Relaxed structures: NbCoP

Films of NbCoP with (010) faces were cut to different thicknesses. Each has the bulk's composition, and bare surfaces. The in-plane lattice was held at the bulk's, and all atoms relaxed.

The (010) surface of NbCoP (Pnma), 3.6 Å film, relaxed in r2SCAN:
12
Lattice="6.9153 0 0 0 6.1112 0 0 0 14.784" pbc="T T F"
P 4.317 1.397 6.242
P 6.056 4.452 6.242
Co 6.449 2.137 6.749
Co 3.924 5.193 6.749
Nb 2.245 2.828 6.778
Nb 1.212 5.883 6.778
Nb 5.703 0.228 8.006
Co 2.991 0.918 8.034
Nb 4.67 3.283 8.006
Co 0.466 3.974 8.034
P 0.859 1.659 8.542
P 2.598 4.715 8.542

The (010) surface of NbCoP (Pnma), 3.6 Å film, relaxed in PBEsol:
12
Lattice="6.8833 0 0 0 6.0697 0 0 0 14.784" pbc="T T F"
P 4.307 1.389 6.249
P 6.018 4.424 6.249
Co 6.438 2.126 6.743
Co 3.887 5.161 6.743
Nb 2.234 2.812 6.774
Nb 1.208 5.847 6.774
Nb 5.676 0.223 8.01
Co 2.997 0.909 8.041
Nb 4.649 3.258 8.01
Co 0.445 3.944 8.041
P 0.865 1.646 8.535
P 2.577 4.681 8.535

The (010) surface of NbCoP (Pnma), 3.6 Å film, relaxed in r2SCAN+rVV10:
12
Lattice="6.902 0 0 0 6.0963 0 0 0 14.784" pbc="T T F"
P 4.308 1.39 6.239
P 6.045 4.438 6.239
Co 6.44 2.131 6.747
Co 3.913 5.179 6.747
Nb 2.238 2.824 6.773
Nb 1.213 5.872 6.773
Nb 5.689 0.225 8.011
Co 2.989 0.918 8.037
Nb 4.664 3.273 8.011
Co 0.462 3.966 8.037
P 0.857 1.659 8.545
P 2.594 4.707 8.545

The (010) surface of NbCoP (Pnma), 5.4 Å film, relaxed in r2SCAN:
18
Lattice="6.9153 0 0 0 6.1112 0 0 0 16.5679" pbc="T T F"
P 4.25 1.404 6.385
P 6.123 4.46 6.385
Co 6.43 2.23 6.62
Co 3.943 5.285 6.62
Nb 2.165 2.871 6.654
Nb 1.292 5.926 6.654
Nb 5.655 0.064 8.284
Co 3.078 0.874 8.284
P 0.758 1.638 8.284
Nb 4.718 3.119 8.284
Co 0.38 3.929 8.284
P 2.7 4.694 8.284
Co 6.43 2.23 9.948
Nb 2.165 2.871 9.914
Co 3.943 5.285 9.948
Nb 1.292 5.926 9.914
P 4.25 1.404 10.183
P 6.123 4.46 10.183

The (010) surface of NbCoP (Pnma), 5.4 Å film, relaxed in PBEsol:
18
Lattice="6.8833 0 0 0 6.0697 0 0 0 16.5679" pbc="T T F"
P 4.251 1.392 6.398
P 6.074 4.427 6.398
Co 6.409 2.203 6.617
Co 3.916 5.238 6.617
Nb 2.174 2.85 6.662
Nb 1.267 5.884 6.662
Nb 5.634 0.082 8.284
Co 3.076 0.875 8.284
P 0.775 1.635 8.284
Nb 4.69 3.116 8.284
Co 0.366 3.909 8.284
P 2.667 4.67 8.284
Nb 2.174 2.85 9.906
Nb 1.267 5.884 9.906
Co 6.409 2.203 9.951
Co 3.916 5.238 9.951
P 4.251 1.392 10.17
P 6.074 4.427 10.17

The (010) surface of NbCoP (Pnma), 5.4 Å film, relaxed in r2SCAN+rVV10:
18
Lattice="6.902 0 0 0 6.0963 0 0 0 16.5679" pbc="T T F"
P 4.245 1.4 6.385
P 6.108 4.448 6.385
Co 6.421 2.222 6.62
Nb 2.162 2.866 6.65
Co 3.932 5.27 6.62
Nb 1.289 5.914 6.65
Nb 5.643 0.065 8.284
Co 3.068 0.872 8.284
P 0.759 1.635 8.284
Nb 4.71 3.113 8.284
Co 0.383 3.92 8.284
P 2.692 4.683 8.284
Co 6.421 2.222 9.948
Nb 2.162 2.866 9.918
Co 3.932 5.27 9.948
Nb 1.289 5.914 9.918
P 4.245 1.4 10.183
P 6.108 4.448 10.183

The (010) surface of NbCoP (Pnma), 7.1 Å film, relaxed in r2SCAN:
24
Lattice="6.9153 0 0 0 6.1112 0 0 0 18.3518" pbc="T T F"
P 4.238 1.402 6.404
P 6.135 4.458 6.404
Nb 2.175 2.908 6.628
Nb 1.283 5.964 6.628
Co 6.431 2.227 6.655
Co 3.942 5.283 6.655
Nb 5.705 0.129 8.235
Nb 4.668 3.185 8.235
Co 3.042 0.901 8.32
P 0.837 1.687 8.285
Co 0.416 3.957 8.32
P 2.621 4.743 8.285
Co 6.5 2.154 10.032
Co 3.873 5.21 10.032
P 4.294 1.369 10.066
Nb 2.248 2.926 10.116
P 6.079 4.424 10.066
Nb 1.21 5.982 10.116
Nb 5.632 0.148 11.724
Co 2.974 0.829 11.697
Nb 4.741 3.203 11.724
Co 0.484 3.884 11.697
P 0.78 1.653 11.948
P 2.677 4.709 11.948

The (010) surface of NbCoP (Pnma), 7.1 Å film, relaxed in PBEsol:
24
Lattice="6.8833 0 0 0 6.0697 0 0 0 18.3518" pbc="T T F"
P 4.245 1.396 6.416
P 6.08 4.431 6.416
Co 6.41 2.21 6.648
Nb 2.182 2.88 6.634
Co 3.915 5.245 6.648
Nb 1.26 5.915 6.634
Nb 5.677 0.135 8.256
Co 3.033 0.895 8.313
P 0.836 1.674 8.287
Nb 4.648 3.17 8.256
Co 0.408 3.93 8.313
P 2.606 4.709 8.287
Co 6.475 2.14 10.039
Co 3.85 5.174 10.039
P 4.277 1.361 10.065
Nb 2.235 2.9 10.096
P 6.048 4.396 10.065
Nb 1.207 5.935 10.096
Nb 5.623 0.155 11.718
Co 2.968 0.825 11.704
Nb 4.702 3.19 11.718
Co 0.473 3.86 11.704
P 0.804 1.639 11.936
P 2.638 4.674 11.936

The (010) surface of NbCoP (Pnma), 7.1 Å film, relaxed in r2SCAN+rVV10:
24
Lattice="6.902 0 0 0 6.0963 0 0 0 18.3518" pbc="T T F"
P 4.232 1.397 6.403
P 6.121 4.445 6.403
Nb 2.171 2.901 6.623
Nb 1.28 5.949 6.623
Co 6.423 2.218 6.654
Co 3.93 5.266 6.654
Nb 5.694 0.129 8.238
Nb 4.659 3.178 8.238
Co 3.035 0.897 8.319
P 0.836 1.682 8.289
Co 0.416 3.945 8.319
P 2.615 4.73 8.289
Co 6.486 2.151 10.033
Co 3.867 5.2 10.033
P 4.287 1.366 10.063
Nb 2.243 2.919 10.114
P 6.066 4.414 10.063
Nb 1.208 5.967 10.114
Nb 5.622 0.147 11.729
Co 2.972 0.83 11.697
Nb 4.731 3.195 11.729
Co 0.479 3.878 11.697
P 0.781 1.651 11.949
P 2.67 4.7 11.949
